Relaxed structures: CdMgSSe

In CdMgSSe, every Cd atom was replaced by Sn, Hg or Pb. Each began in the structure of CdMgSSe, and the atoms and the lattice relaxed within its symmetry.

CdMgSSe (P-4m2), relaxed in AM05 (VASP):
{"group": "P-4m2", "cell": {"a": 4.183, "c": 11.691}, "sites": [["Cd", "2e", 0, 0, 0.236], ["Mg", "1b", 0.5, 0.5, 0], ["Mg", "1c", 0.5, 0.5, 0.5], ["S", "2g", 0, 0.5, 0.1121], ["Se", "2g", 0, 0.5, 0.6273]]}

CdMgSSe (P-4m2), relaxed in HISS+SOC (our DFT code):
{"group": "P-4m2", "cell": {"a": 4.173, "c": 11.687}, "sites": [["Cd", "2e", 0, 0, 0.2361], ["Mg", "1b", 0.5, 0.5, 0], ["Mg", "1c", 0.5, 0.5, 0.5], ["S", "2g", 0, 0.5, 0.1118], ["Se", "2g", 0, 0.5, 0.627]]}

SnMgSSe (P-4m2), unstable to distortion according to a learned potential, relaxed in r2SCAN (our DFT code):
{"group": "P-4m2", "cell": {"a": 4.292, "c": 12.925}, "sites": [["Mg", "1b", 0.5, 0.5, 0], ["Mg", "1c", 0.5, 0.5, 0.5], ["S", "2g", 0, 0.5, 0.0978], ["Se", "2g", 0, 0.5, 0.612], ["Sn", "2e", 0, 0, 0.2364]]}

SnMgSSe (P-4m2), unstable to distortion according to a learned potential, relaxed in PBEsol (our DFT code):
{"group": "P-4m2", "cell": {"a": 4.297, "c": 12.712}, "sites": [["Mg", "1b", 0.5, 0.5, 0], ["Mg", "1c", 0.5, 0.5, 0.5], ["S", "2g", 0, 0.5, 0.0983], ["Se", "2g", 0, 0.5, 0.6132], ["Sn", "2e", 0, 0, 0.2358]]}

SnMgSSe (P-4m2), unstable to distortion according to a learned potential, relaxed in HISS+SOC (our DFT code):
{"group": "P-4m2", "cell": {"a": 4.3, "c": 12.822}, "sites": [["Mg", "1b", 0.5, 0.5, 0], ["Mg", "1c", 0.5, 0.5, 0.5], ["S", "2g", 0, 0.5, 0.0982], ["Se", "2g", 0, 0.5, 0.6126], ["Sn", "2e", 0, 0, 0.2361]]}

PbMgSSe (P-4m2), unstable to distortion according to a learned potential, relaxed in r2SCAN (our DFT code):
{"group": "P-4m2", "cell": {"a": 4.343, "c": 12.937}, "sites": [["Mg", "1b", 0.5, 0.5, 0], ["Mg", "1c", 0.5, 0.5, 0.5], ["Pb", "2e", 0, 0, 0.2368], ["S", "2g", 0, 0.5, 0.0951], ["Se", "2g", 0, 0.5, 0.6094]]}

PbMgSSe (P-4m2), unstable to distortion according to a learned potential, relaxed in PBEsol (our DFT code):
{"group": "P-4m2", "cell": {"a": 4.343, "c": 12.744}, "sites": [["Mg", "1b", 0.5, 0.5, 0], ["Mg", "1c", 0.5, 0.5, 0.5], ["Pb", "2e", 0, 0, 0.2362], ["S", "2g", 0, 0.5, 0.0954], ["Se", "2g", 0, 0.5, 0.6104]]}

PbMgSSe (P-4m2), unstable to distortion according to a learned potential, relaxed in AM05 (VASP):
{"group": "P-4m2", "cell": {"a": 4.365, "c": 12.77}, "sites": [["Mg", "1b", 0.5, 0.5, 0], ["Mg", "1c", 0.5, 0.5, 0.5], ["Pb", "2e", 0, 0, 0.2364], ["S", "2g", 0, 0.5, 0.0957], ["Se", "2g", 0, 0.5, 0.6104]]}

PbMgSSe (P-4m2), unstable to distortion according to a learned potential, relaxed in HISS+SOC (our DFT code):
{"group": "P-4m2", "cell": {"a": 4.344, "c": 12.828}, "sites": [["Mg", "1b", 0.5, 0.5, 0], ["Mg", "1c", 0.5, 0.5, 0.5], ["Pb", "2e", 0, 0, 0.2366], ["S", "2g", 0, 0.5, 0.0957], ["Se", "2g", 0, 0.5, 0.6102]]}

PbMgSSe (P-4m2), held on the lattice of CdMgSSe, relaxed in PBEsol (our DFT code):
{"group": "P-4m2", "cell": {"a": 4.169, "c": 11.632}, "sites": [["Mg", "1b", 0.5, 0.5, 0], ["Mg", "1c", 0.5, 0.5, 0.5], ["Pb", "2e", 0, 0, 0.2339], ["S", "2g", 0, 0.5, 0.0896], ["Se", "2g", 0, 0.5, 0.608]]}

PbMgSSe (P-4m2), held on the lattice of CdMgSSe, relaxed in HISS+SOC (our DFT code):
{"group": "P-4m2", "cell": {"a": 4.173, "c": 11.686}, "sites": [["Mg", "1b", 0.5, 0.5, 0], ["Mg", "1c", 0.5, 0.5, 0.5], ["Pb", "2e", 0, 0, 0.2343], ["S", "2g", 0, 0.5, 0.0902], ["Se", "2g", 0, 0.5, 0.6079]]}
